Computed properties of ZrTaNb2N4 (Pmm2)

The starting structure is that of NbN (P6_3/mmc), with 1/4 of the Nb replaced by Ta and 1/4 of the Nb replaced by Zr in one ordered arrangement.

Structure relaxed by PBEsol in the program VASP. Relaxed separately: the machine-learned potential SevenNet-l3i5.

Computing times, on virtual CPUs of a shared server
Method | k-points | One run
PBEsol (VASP) | 13×7×8 | 2.8 min on 2 CPUs
r2SCAN (VASP) | 13×7×8 | 2.1 min on 8 CPUs
SevenNet-l3i5 | n/a | under 1 s on 1 CPU
One run is the wall time to compute the 8-atom cell from scratch, at fixed geometry with those k-points, plus any analysis of its bands, orbitals and charges, which differs between methods.

The density of states is a broadened average over interpolated bands, and can be 20% or more from the value at the Fermi level itself.

The crystal is orthorhombic (Pmm2). Its primitive cell in extended XYZ format, in Å:
8
Lattice="3.0005 0 0 0 5.504 0 0 0 5.1997" pbc="T T T"
N 0 1.343 0.016
N 0 4.161 0.016
N 1.5 1.332 2.587
N 1.5 4.172 2.587
Zr 0 2.752 3.465
Nb 0 0 1.733
Nb 1.5 2.752 0.864
Ta 1.5 0 4.331

Property | PBEsol | SevenNet-l3i5
Formation energy (eV/atom) | −1.471 | −1.249
Volume per atom (Å³) | 10.73 | 11.16
Bulk modulus (GPa) | n/a | 293
Density of states at E_F (states/eV per atom) | 0.34 | n/a

It has no band gap in PBEsol.

At 0 K, SevenNet-l3i5 finds no imaginary vibration in a supercell of 32 atoms.